Relaxed structures: CdZnS2

In CdZnS2, one Cd atom in 8 was replaced by Al or Ag. All runs used one cell of 32 atoms, in which the atoms and the lattice relaxed.

CdZnS2 (P-4m2), relaxed in LDA (CP2K):
{"group": "P-4m2", "cell": {"a": 3.897, "c": 5.633}, "sites": [["Cd", "1a", 0, 0, 0], ["S", "2g", 0, 0.5, 0.2772], ["Zn", "1c", 0.5, 0.5, 0.5]]}

Al substituting for Cd in CdZnS2 (P-4m2), 1 in 8, relaxed in r2SCAN (VASP):
{"group": "I-42m", "cell": {"a": 11.215, "c": 11.343}, "sites": [["Al", "2a", 0, 0, 0], ["Cd", "2b", 0, 0, 0.5], ["Cd", "4c", 0, 0.5, 0], ["Cd", "8i", 0.2497, 0.2497, 0.5012], ["S", "8i", 0.1142, 0.1142, 0.8761], ["S", "8i", 0.1257, 0.1257, 0.3611], ["S", "16j", 0.1226, 0.3714, 0.6403], ["Zn", "16j", 0.0041, 0.2492, 0.2468]]}

Al substituting for Cd in CdZnS2 (P-4m2), 1 in 8, relaxed in PBE (VASP):
{"group": "I-42m", "cell": {"a": 11.336, "c": 11.425}, "sites": [["Al", "2a", 0, 0, 0], ["Cd", "2b", 0, 0, 0.5], ["Cd", "4c", 0, 0.5, 0], ["Cd", "8i", 0.2498, 0.2498, 0.0016], ["S", "8i", 0.1141, 0.1141, 0.8761], ["S", "8i", 0.1259, 0.1259, 0.3621], ["S", "16j", 0.1226, 0.3716, 0.6397], ["Zn", "16j", 0.0044, 0.2493, 0.2471]]}

Al substituting for Cd in CdZnS2 (P-4m2), 1 in 8, relaxed in LDA (CP2K):
{"group": "I-42m", "cell": {"a": 11.048, "c": 11.189}, "sites": [["Al", "2a", 0, 0, 0], ["Cd", "2b", 0, 0, 0.5], ["Cd", "4c", 0, 0.5, 0], ["Cd", "8i", 0.2494, 0.2494, 0.5012], ["S", "8i", 0.1151, 0.1151, 0.8745], ["S", "8i", 0.1255, 0.1255, 0.3605], ["S", "16j", 0.1228, 0.3717, 0.6405], ["Zn", "16j", 0.0032, 0.2489, 0.2464]]}

Ag substituting for Cd in CdZnS2 (P-4m2), 1 in 8, relaxed in r2SCAN (VASP):
{"group": "I-42m", "cell": {"a": 11.118, "c": 11.475}, "sites": [["Ag", "2a", 0, 0, 0], ["Cd", "2b", 0, 0, 0.5], ["Cd", "4c", 0, 0.5, 0], ["Cd", "8i", 0.2452, 0.2452, 0.9992], ["S", "8i", 0.1217, 0.1217, 0.86], ["S", "8i", 0.1266, 0.1266, 0.3641], ["S", "16j", 0.1243, 0.374, 0.1382], ["Zn", "16j", 0.0006, 0.2487, 0.7489]]}

Ag substituting for Cd in CdZnS2 (P-4m2), 1 in 8, relaxed in PBE (VASP):
{"group": "I-42m", "cell": {"a": 11.243, "c": 11.548}, "sites": [["Ag", "2a", 0, 0, 0], ["Cd", "2b", 0, 0, 0.5], ["Cd", "4c", 0, 0.5, 0], ["Cd", "8i", 0.2459, 0.2459, 0.999], ["S", "8i", 0.1219, 0.1219, 0.8611], ["S", "8i", 0.1263, 0.1263, 0.364], ["S", "16j", 0.1243, 0.3739, 0.1377], ["Zn", "16j", 0.001, 0.2488, 0.7492]]}

Ag substituting for Cd in CdZnS2 (P-4m2), 1 in 8, relaxed in LDA (CP2K):
{"group": "I-42m", "cell": {"a": 10.951, "c": 11.312}, "sites": [["Ag", "2a", 0, 0, 0], ["Cd", "2b", 0, 0, 0.5], ["Cd", "4c", 0, 0.5, 0], ["Cd", "8i", 0.2455, 0.2455, 0.9989], ["S", "8i", 0.1211, 0.1211, 0.8609], ["S", "8i", 0.1265, 0.1265, 0.3633], ["S", "16j", 0.1244, 0.3739, 0.1386], ["Zn", "16j", 0.001, 0.2488, 0.7492]]}
